Relaxed structures: ZrMnCoGe

Biaxial strain was applied to ZrMnCoGe in the (001) plane. Positive strain is tensile. The atoms and the rest of the lattice relaxed, so that the only stress is the imposed one.

ZrMnCoGe (F-43m), relaxed in HSE06 (our DFT code):
{"group": "F-43m", "cell": {"a": 5.986}, "sites": [["Co", "4d", 0.25, 0.25, 0.75], ["Ge", "4b", 0, 0, 0.5], ["Mn", "4c", 0.25, 0.25, 0.25], ["Zr", "4a", 0, 0, 0]]}

ZrMnCoGe (F-43m), relaxed in rev-vdW-DF2 (VASP):
{"group": "F-43m", "cell": {"a": 6.017}, "sites": [["Co", "4c", 0.25, 0.25, 0.25], ["Ge", "4b", 0, 0, 0.5], ["Mn", "4d", 0.25, 0.25, 0.75], ["Zr", "4a", 0, 0, 0]]}

ZrMnCoGe (F-43m), relaxed in B3LYP+SOC (our DFT code):
{"group": "F-43m", "cell": {"a": 6.063}, "sites": [["Co", "4c", 0.25, 0.25, 0.25], ["Ge", "4b", 0, 0, 0.5], ["Mn", "4d", 0.25, 0.25, 0.75], ["Zr", "4a", 0, 0, 0]]}

ZrMnCoGe (F-43m), relaxed in LDA (CP2K):
{"group": "F-43m", "cell": {"a": 5.904}, "sites": [["Co", "4d", 0.25, 0.25, 0.75], ["Ge", "4b", 0, 0, 0.5], ["Mn", "4c", 0.25, 0.25, 0.25], ["Zr", "4a", 0, 0, 0]]}

ZrMnCoGe (F-43m), -3% biaxial strain in the (001) plane, relaxed in HSE06 (our DFT code):
{"group": "I-4m2", "cell": {"a": 4.106, "c": 6.119}, "sites": [["Co", "2c", 0, 0.5, 0.25], ["Ge", "2b", 0, 0, 0.5], ["Mn", "2d", 0, 0.5, 0.75], ["Zr", "2a", 0, 0, 0]]}

ZrMnCoGe (F-43m), -3% biaxial strain in the (001) plane, relaxed in PBEsol (our DFT code):
{"group": "I-4m2", "cell": {"a": 4.091, "c": 6.136}, "sites": [["Co", "2c", 0, 0.5, 0.25], ["Ge", "2b", 0, 0, 0.5], ["Mn", "2d", 0, 0.5, 0.75], ["Zr", "2a", 0, 0, 0]]}

ZrMnCoGe (F-43m), -3% biaxial strain in the (001) plane, relaxed in r2SCAN (our DFT code):
{"group": "I-4m2", "cell": {"a": 4.117, "c": 6.149}, "sites": [["Co", "2c", 0, 0.5, 0.25], ["Ge", "2b", 0, 0, 0.5], ["Mn", "2d", 0, 0.5, 0.75], ["Zr", "2a", 0, 0, 0]]}

ZrMnCoGe (F-43m), -3% biaxial strain in the (001) plane, relaxed in r2SCAN+rVV10 (our DFT code):
{"group": "I-4m2", "cell": {"a": 4.105, "c": 6.132}, "sites": [["Co", "2c", 0, 0.5, 0.25], ["Ge", "2b", 0, 0, 0.5], ["Mn", "2d", 0, 0.5, 0.75], ["Zr", "2a", 0, 0, 0]]}

ZrMnCoGe (F-43m), -3% biaxial strain in the (001) plane, relaxed in B3LYP+SOC (our DFT code):
{"group": "I-4m2", "cell": {"a": 4.158, "c": 6.206}, "sites": [["Co", "2c", 0, 0.5, 0.25], ["Ge", "2b", 0, 0, 0.5], ["Mn", "2d", 0, 0.5, 0.75], ["Zr", "2a", 0, 0, 0]]}

ZrMnCoGe (F-43m), -1.5% biaxial strain in the (001) plane, relaxed in HSE06 (our DFT code):
{"group": "I-4m2", "cell": {"a": 4.169, "c": 6.048}, "sites": [["Co", "2c", 0, 0.5, 0.25], ["Ge", "2b", 0, 0, 0.5], ["Mn", "2d", 0, 0.5, 0.75], ["Zr", "2a", 0, 0, 0]]}

ZrMnCoGe (F-43m), -1.5% biaxial strain in the (001) plane, relaxed in PBEsol (our DFT code):
{"group": "I-4m2", "cell": {"a": 4.155, "c": 6.041}, "sites": [["Co", "2c", 0, 0.5, 0.25], ["Ge", "2b", 0, 0, 0.5], ["Mn", "2d", 0, 0.5, 0.75], ["Zr", "2a", 0, 0, 0]]}

ZrMnCoGe (F-43m), -1.5% biaxial strain in the (001) plane, relaxed in r2SCAN (our DFT code):
{"group": "I-4m2", "cell": {"a": 4.18, "c": 6.07}, "sites": [["Co", "2c", 0, 0.5, 0.25], ["Ge", "2b", 0, 0, 0.5], ["Mn", "2d", 0, 0.5, 0.75], ["Zr", "2a", 0, 0, 0]]}

ZrMnCoGe (F-43m), -1.5% biaxial strain in the (001) plane, relaxed in r2SCAN+rVV10 (our DFT code):
{"group": "I-4m2", "cell": {"a": 4.168, "c": 6.053}, "sites": [["Co", "2c", 0, 0.5, 0.25], ["Ge", "2b", 0, 0, 0.5], ["Mn", "2d", 0, 0.5, 0.75], ["Zr", "2a", 0, 0, 0]]}

ZrMnCoGe (F-43m), -1.5% biaxial strain in the (001) plane, relaxed in B3LYP+SOC (our DFT code):
{"group": "I-4m2", "cell": {"a": 4.223, "c": 6.129}, "sites": [["Co", "2c", 0, 0.5, 0.25], ["Ge", "2b", 0, 0, 0.5], ["Mn", "2d", 0, 0.5, 0.75], ["Zr", "2a", 0, 0, 0]]}

ZrMnCoGe (F-43m), +1.5% biaxial strain in the (001) plane, relaxed in HSE06 (our DFT code):
{"group": "I-4m2", "cell": {"a": 4.296, "c": 5.931}, "sites": [["Co", "2c", 0, 0.5, 0.25], ["Ge", "2b", 0, 0, 0.5], ["Mn", "2d", 0, 0.5, 0.75], ["Zr", "2a", 0, 0, 0]]}

ZrMnCoGe (F-43m), +1.5% biaxial strain in the (001) plane, relaxed in PBEsol (our DFT code):
{"group": "I-4m2", "cell": {"a": 4.281, "c": 5.899}, "sites": [["Co", "2c", 0, 0.5, 0.25], ["Ge", "2b", 0, 0, 0.5], ["Mn", "2d", 0, 0.5, 0.75], ["Zr", "2a", 0, 0, 0]]}

ZrMnCoGe (F-43m), +1.5% biaxial strain in the (001) plane, relaxed in r2SCAN (our DFT code):
{"group": "I-4m2", "cell": {"a": 4.308, "c": 5.942}, "sites": [["Co", "2c", 0, 0.5, 0.25], ["Ge", "2b", 0, 0, 0.5], ["Mn", "2d", 0, 0.5, 0.75], ["Zr", "2a", 0, 0, 0]]}

ZrMnCoGe (F-43m), +1.5% biaxial strain in the (001) plane, relaxed in r2SCAN+rVV10 (our DFT code):
{"group": "I-4m2", "cell": {"a": 4.295, "c": 5.925}, "sites": [["Co", "2c", 0, 0.5, 0.25], ["Ge", "2b", 0, 0, 0.5], ["Mn", "2d", 0, 0.5, 0.75], ["Zr", "2a", 0, 0, 0]]}

ZrMnCoGe (F-43m), +1.5% biaxial strain in the (001) plane, relaxed in B3LYP+SOC (our DFT code):
{"group": "I-4m2", "cell": {"a": 4.351, "c": 6.003}, "sites": [["Co", "2c", 0, 0.5, 0.25], ["Ge", "2b", 0, 0, 0.5], ["Mn", "2d", 0, 0.5, 0.75], ["Zr", "2a", 0, 0, 0]]}

ZrMnCoGe (F-43m), +3% biaxial strain in the (001) plane, relaxed in HSE06 (our DFT code):
{"group": "I-4m2", "cell": {"a": 4.36, "c": 5.882}, "sites": [["Co", "2c", 0, 0.5, 0.25], ["Ge", "2b", 0, 0, 0.5], ["Mn", "2d", 0, 0.5, 0.75], ["Zr", "2a", 0, 0, 0]]}

ZrMnCoGe (F-43m), +3% biaxial strain in the (001) plane, relaxed in PBEsol (our DFT code):
{"group": "I-4m2", "cell": {"a": 4.345, "c": 5.842}, "sites": [["Co", "2c", 0, 0.5, 0.25], ["Ge", "2b", 0, 0, 0.5], ["Mn", "2d", 0, 0.5, 0.75], ["Zr", "2a", 0, 0, 0]]}

ZrMnCoGe (F-43m), +3% biaxial strain in the (001) plane, relaxed in r2SCAN (our DFT code):
{"group": "I-4m2", "cell": {"a": 4.371, "c": 5.889}, "sites": [["Co", "2d", 0, 0.5, 0.75], ["Ge", "2b", 0, 0, 0.5], ["Mn", "2c", 0, 0.5, 0.25], ["Zr", "2a", 0, 0, 0]]}

ZrMnCoGe (F-43m), +3% biaxial strain in the (001) plane, relaxed in rev-vdW-DF2 (VASP):
{"group": "I-4m2", "cell": {"a": 4.382, "c": 5.892}, "sites": [["Co", "2d", 0, 0.5, 0.75], ["Ge", "2b", 0, 0, 0.5], ["Mn", "2c", 0, 0.5, 0.25], ["Zr", "2a", 0, 0, 0]]}

ZrMnCoGe (F-43m), +3% biaxial strain in the (001) plane, relaxed in r2SCAN+rVV10 (our DFT code):
{"group": "I-4m2", "cell": {"a": 4.359, "c": 5.873}, "sites": [["Co", "2d", 0, 0.5, 0.75], ["Ge", "2b", 0, 0, 0.5], ["Mn", "2c", 0, 0.5, 0.25], ["Zr", "2a", 0, 0, 0]]}

ZrMnCoGe (F-43m), +3% biaxial strain in the (001) plane, relaxed in B3LYP+SOC (our DFT code):
{"group": "I-4m2", "cell": {"a": 4.416, "c": 5.95}, "sites": [["Co", "2c", 0, 0.5, 0.25], ["Ge", "2b", 0, 0, 0.5], ["Mn", "2d", 0, 0.5, 0.75], ["Zr", "2a", 0, 0, 0]]}

ZrMnCoGe (F-43m), +3% biaxial strain in the (001) plane, relaxed in LDA (CP2K):
{"group": "I-4m2", "cell": {"a": 4.3, "c": 5.78}, "sites": [["Co", "2c", 0, 0.5, 0.25], ["Ge", "2b", 0, 0, 0.5], ["Mn", "2d", 0, 0.5, 0.75], ["Zr", "2a", 0, 0, 0]]}

ZrMnCoGe (F-43m), +3% biaxial strain in the (001) plane, other dimensions held, relaxed in HSE06 (our DFT code):
{"group": "I-4m2", "cell": {"a": 4.36, "c": 5.986}, "sites": [["Co", "2c", 0, 0.5, 0.25], ["Ge", "2b", 0, 0, 0.5], ["Mn", "2d", 0, 0.5, 0.75], ["Zr", "2a", 0, 0, 0]]}

ZrMnCoGe (F-43m), +3% biaxial strain in the (001) plane, other dimensions held, relaxed in PBEsol (our DFT code):
{"group": "I-4m2", "cell": {"a": 4.345, "c": 5.965}, "sites": [["Co", "2c", 0, 0.5, 0.25], ["Ge", "2b", 0, 0, 0.5], ["Mn", "2d", 0, 0.5, 0.75], ["Zr", "2a", 0, 0, 0]]}

ZrMnCoGe (F-43m), +3% biaxial strain in the (001) plane, other dimensions held, relaxed in r2SCAN (our DFT code):
{"group": "I-4m2", "cell": {"a": 4.371, "c": 6.002}, "sites": [["Co", "2d", 0, 0.5, 0.75], ["Ge", "2b", 0, 0, 0.5], ["Mn", "2c", 0, 0.5, 0.25], ["Zr", "2a", 0, 0, 0]]}

ZrMnCoGe (F-43m), +3% biaxial strain in the (001) plane, other dimensions held, relaxed in r2SCAN+rVV10 (our DFT code):
{"group": "I-4m2", "cell": {"a": 4.359, "c": 5.985}, "sites": [["Co", "2d", 0, 0.5, 0.75], ["Ge", "2b", 0, 0, 0.5], ["Mn", "2c", 0, 0.5, 0.25], ["Zr", "2a", 0, 0, 0]]}

ZrMnCoGe (F-43m), +3% biaxial strain in the (001) plane, other dimensions held, relaxed in B3LYP+SOC (our DFT code):
{"group": "I-4m2", "cell": {"a": 4.416, "c": 6.063}, "sites": [["Co", "2c", 0, 0.5, 0.25], ["Ge", "2b", 0, 0, 0.5], ["Mn", "2d", 0, 0.5, 0.75], ["Zr", "2a", 0, 0, 0]]}
